Computed properties of Ba4Sn3O10 (I4/mmm)

The starting structure is a calculated one from the Alexandria database (agm005583958).

The geometry is from r2SCAN (our DFT code, 500 eV cutoff) under symmetry constraints. Single-point runs followed with G0W0@PBEsol (VASP) and the hybrid DD-r2SCANH+SOC (our DFT code). Values from PBEsol (our DFT code) follow a separate relaxation.

Computing times, on virtual CPUs of a shared AMD EPYC server
Method | k-points | One run
r2SCAN (our DFT code) | 7×7×7 | 2.1 min on 1 CPU
r2SCAN (VASP) | 7×7×7 | not given
PBEsol (our DFT code) | 7×7×7 | 73 s on 1 CPU
LAK (VASP) | 7×7×7 | not given
HSE06 (our DFT code) | 4×4×4 | 35 s on 4 CPUs
DD-r2SCANH+SOC (our DFT code) | 4×4×4 | 2.9 min on 16 CPUs
G0W0@PBEsol (VASP) | 4×4×4 | not given
One run is the wall time to compute the 17-atom cell from scratch, at fixed geometry with those k-points, plus any analysis of its bands, orbitals and charges, which differs between methods. One run of DD-r2SCANH+SOC (our DFT code) leaves out the run for its permittivity.

The G0W0@PBEsol gap is rough, as its basis and k-mesh aren't fully converged. DD-r2SCANH is a dielectric-dependent global hybrid on r2SCAN, whose share of exact exchange is 1/ε∞. By the cell's electronic permittivity in r2SCAN, 1/ε∞ is 23.9%.

data_Ba4Sn3O10
_symmetry_space_group_name_H-M 'I4/mmm'
_symmetry_Int_Tables_number 139
_cell_length_a 4.143
_cell_length_b 4.143
_cell_length_c 29.826
_cell_angle_alpha 90
_cell_angle_beta 90
_cell_angle_gamma 90
loop_
_atom_site_label
_atom_site_fract_x
_atom_site_fract_y
_atom_site_fract_z
O1 0 0.5 0
O2 0 0 0.0692
O3 0 0 0.2078
O4 0 0.5 0.1379
Sn1 0 0 0
Sn2 0 0 0.1388
Ba1 0 0 0.2968
Ba2 0 0 0.4313

Sn has 6 O at 2.06 to 2.08 Å.

Band gap (eV): r2SCAN gives 2.20, G0W0@PBEsol gives 2.94, PBEsol gives 1.54, DD-r2SCANH+SOC gives 4.23
Formation energy (eV/atom): r2SCAN gives −2.527, PBEsol gives −2.369
Volume per atom (Å³): r2SCAN gives 15.06, PBEsol gives 14.90
Bulk modulus (GPa): PBEsol gives 130
Harmonic-mean electron mass (m_e): r2SCAN gives 0.333, PBEsol gives 0.308
Shear modulus (GPa): PBEsol gives 73
Debye temperature from elasticity (K): PBEsol gives 435
Highest TO phonon at Γ (cm⁻¹): PBEsol gives 679

In r2SCAN the gap is indirect; the valence edge is mainly O p.

At 0 K, PBEsol finds no imaginary vibration at the zone centre.